Magnetic moments of Cs2LiCr3F12 (R-3m)

The starting structure is Materials Project mp-1226357.

Method
VASP relaxed the atoms and the lattice in PBE+U, with PBE PAW potentials (Li_sv, F, Cr_pv, Cs_sv), a 520 eV cutoff, Gaussian smearing of 0.05 eV, U = 3.7 eV on Cr d and 4×4×4 k-points along the computed cell's own vectors. r2SCAN was run once at that geometry, with no U, from the same starting spins. Its potential for Cr has the 3p shell in the core. The spins are collinear and spin–orbit coupling is left out, so no moment has an orbital part. An atom's moment is the part within a sphere round it, so the atoms' moments needn't add up to the cell's. In a test, such moments on V to Ni lay typically 0.2 to 0.4 μB from measured ordered moments. In a test, a search of spin orders like the one below ended with antiparallel spins for three in four known antiferromagnets, and with parallel ones for seven in eight ferromagnets.

Computing times, on virtual CPUs of a shared Intel Xeon server
Method | k-points | Work | Runs | Total CPU time
PBE+U (VASP) | 4×4×4 | 1 cell of 18 atoms, relaxed | 3 | 66 min
r2SCAN (VASP) | 4×4×4 | 1 cell of 18 atoms, fixed geometry | 1 | 45 min
A total includes any relaxation, mostly from another method's geometry, and further runs for band edges, spin states, other properties or references, whose cells and meshes can differ.

The PBE+U formation energy is against the pure elements, each relaxed by the same method but with no U on Cr. It includes the fitted corrections of Wang et al. (2021) that the Materials Project uses: −0.462 eV for each F and −1.999 eV for each Cr. In a test on known compounds, such values lay typically 0.05 eV per atom from measured enthalpies, and over 0.18 in one case of ten. It doesn't show whether the crystal is stable against other compounds.

Structure
The crystal is trigonal (R-3m). Its 18-atom cell in extended XYZ format, in Å:
18
Lattice="3.6976 2.1348 6.0729 -3.6976 2.1348 6.0729 0 -4.2697 6.0729" pbc="T T T"
Li 0 0 0
F 2.267 1.309 9.468
F -2.197 -1.268 13.32
F 0 -2.618 9.468
F 0 2.537 13.32
F 2.197 -1.268 13.32
F -2.267 1.309 9.468
F -2.267 -1.309 8.751
F 2.197 1.268 4.898
F 0 2.618 8.751
F 0 -2.537 4.898
F -2.197 1.268 4.898
F 2.267 -1.309 8.751
Cr 1.849 1.067 3.036
Cr 0 -2.135 3.036
Cr -1.849 1.067 3.036
Cs 0 0 6.712
Cs 0 0 11.507

Spin moments in μB, in the same order of atoms:
PBE+U: 0.00 0.00 0.01 0.00 0.01 0.01 0.00 0.00 0.01 0.00 0.01 0.01 0.00 2.90 2.90 2.90 0.00 0.00
r2SCAN: 0.00 0.01 0.02 0.01 0.02 0.02 0.01 0.01 0.02 0.01 0.02 0.02 0.01 2.86 2.86 2.86 0.00 0.00

Results
Net spin moment of the 18-atom cell: PBE+U gives 9.00 μB, r2SCAN gives 8.99 μB
Formation energy: PBE+U gives −3.128 eV/atom
Volume: PBE+U gives 15.98 Å³ per atom

In PBE+U the state given has parallel spins, and a gap at the computed k-points. Its spins started with sizes of 4 μB on Cr. The crystal was first relaxed from a start with parallel spins, and one other pattern of signs was then tried at that geometry. The first state is the one given. The other had antiparallel spins that don't cancel, with a net moment of 3.00 μB for this cell, and lay within 1 meV per atom of Cr of it, above or below. So small a difference leaves the true order open. The relaxation kept the symmetry of the atoms and their starting spins. Any distortions of under 0.02 Å were then averaged out.